Computed properties of CaNi2Si (R-3m)

This crystal was modelled from CaNi2Ga (R-3m) by replacing Ga by Si.

The geometry is from r2SCAN (our DFT code, 500 eV cutoff) under symmetry constraints. Values from PBEsol (our DFT code) follow a separate relaxation.

Computing times, on virtual CPUs of a shared AMD EPYC server
Method | k-points | One run
r2SCAN (our DFT code) | 11×11×11 | 46 s on 1 CPU
PBEsol (our DFT code) | 11×11×11 | 32 s on 1 CPU
rSCAN (VASP) | 11×11×11 | not given
MS1 (VASP) | 11×11×11 | not given
HSE06 (our DFT code) | 9×9×9 | 46 s on 4 CPUs
M06-SX (VASP) | 10×10×10 | not given
One run is the wall time to compute the 4-atom cell from scratch, at fixed geometry with those k-points, plus any analysis of its bands, orbitals and charges, which differs between methods. M06-SX (VASP) takes its exact exchange from every second k-point along each axis.

The properties listed below are for a state with no moment on Ni. The plasma energy is the unscreened one, from the bands' slopes on the Fermi surface, which was sampled on a fine grid of its own, and not on the k-mesh. It is not the plasmon's energy, which is shifted by transitions between bands. Among metals that have been measured, Drude fits to optical data mostly come within 10% of such values for simple and noble metals. They are up to about 40% lower for transition metals and their compounds, and lower still for strongly correlated ones. The mean over directions is a root mean square, and can be far from the value in any one direction: here the values in the basal plane and along c differ by a factor of up to 3.0. The resistivity is only the part that phonons cause in a perfect, ordered crystal, by the Boltzmann equation with harmonic phonons and no thermal expansion. In tests, half of 74 compounds measured 1.1 to 2 times r2SCAN's value, or 1.2 to 2.1 times PBEsol's, in part from their defects. A quarter measured more, carbides often several times as much, and a few about a third less than was computed. The mean over directions is the inverse of the mean conductivity, and is near a polycrystal's value.

The crystal is trigonal (R-3m). Its primitive cell in fractional coordinates:
a, b, c = 3.969, 3.969, 5.438 Å; α, β, γ = 90°, 111.4°, 120°
Ca 0 0 0
Ni 0.3808 0.1904 0.5711
Ni 0.6192 0.8096 0.4289
Si 0 0.5 0.5

Property | r2SCAN | PBEsol
Formation energy (eV/atom) | −0.536 | −0.555
Volume per atom (Å³) | 16.82 | 16.54
Resistivity from phonons at 300 K (mean over directions), in μΩ cm | 9.9 | 9.5
Drude plasma energy (mean over directions), in eV | 5.84 | 5.83

It has no band gap in r2SCAN. It has none in HSE06 or M06-SX either.

A sample of this composition has been made, with a cell that fits P63/mmc (quoted by crystallography.io entry 1534602, 2002).

At 0 K, r2SCAN finds no imaginary vibration in a supercell of 256 atoms.